Relaxed structures: Mg2ZnO3

Biaxial strain was applied to Mg2ZnO3 in the (010) plane. Positive strain is tensile. Indices refer to the conventional cell of the ordered crystal (C2/m). On the cubic axes of the simpler crystal in which Mg and Zn aren't told apart, (010) is of the type {110}. The atoms and the rest of the lattice relaxed, so that the only stress is the imposed one.

Mg2ZnO3 (C2/m), -1% biaxial strain in the (010) plane, relaxed in PBE (VASP):
{"group": "C2/m", "cell": {"a": 5.192, "b": 9.131, "c": 5.183, "beta": 109.57}, "sites": [["Mg", "2a", 0, 0, 0], ["Mg", "2d", 0, 0.5, 0.5], ["Mg", "4h", 0, 0.1682, 0.5], ["O", "4i", 0.2431, 0, 0.7448], ["O", "8j", 0.2498, 0.1641, 0.2565], ["Zn", "4g", 0, 0.3338, 0]]}

Mg2ZnO3 (C2/m), -2% biaxial strain in the (010) plane, relaxed in PBE (VASP):
{"group": "C2/m", "cell": {"a": 5.14, "b": 9.189, "c": 5.131, "beta": 109.57}, "sites": [["Mg", "2a", 0, 0, 0], ["Mg", "2d", 0, 0.5, 0.5], ["Mg", "4h", 0, 0.1682, 0.5], ["O", "4i", 0.2429, 0, 0.7445], ["O", "8j", 0.2499, 0.336, 0.7436], ["Zn", "4g", 0, 0.3339, 0]]}

Mg2ZnO3 (C2/m), -3% biaxial strain in the (010) plane, relaxed in PBE (VASP):
{"group": "C2/m", "cell": {"a": 5.087, "b": 9.252, "c": 5.078, "beta": 109.57}, "sites": [["Mg", "2a", 0, 0, 0], ["Mg", "2d", 0, 0.5, 0.5], ["Mg", "4h", 0, 0.1682, 0.5], ["O", "4i", 0.2426, 0, 0.7442], ["O", "8j", 0.2495, 0.3361, 0.7437], ["Zn", "4g", 0, 0.3339, 0]]}

Mg2ZnO3 (C2/m), -3% biaxial strain in the (010) plane, other dimensions held, relaxed in PBE (VASP):
{"group": "C2/m", "cell": {"a": 5.087, "b": 9.078, "c": 5.078, "beta": 109.57}, "sites": [["Mg", "2a", 0, 0, 0], ["Mg", "2d", 0, 0.5, 0.5], ["Mg", "4h", 0, 0.1682, 0.5], ["O", "4i", 0.2426, 0, 0.7442], ["O", "8j", 0.25, 0.3361, 0.7434], ["Zn", "4g", 0, 0.3338, 0]]}
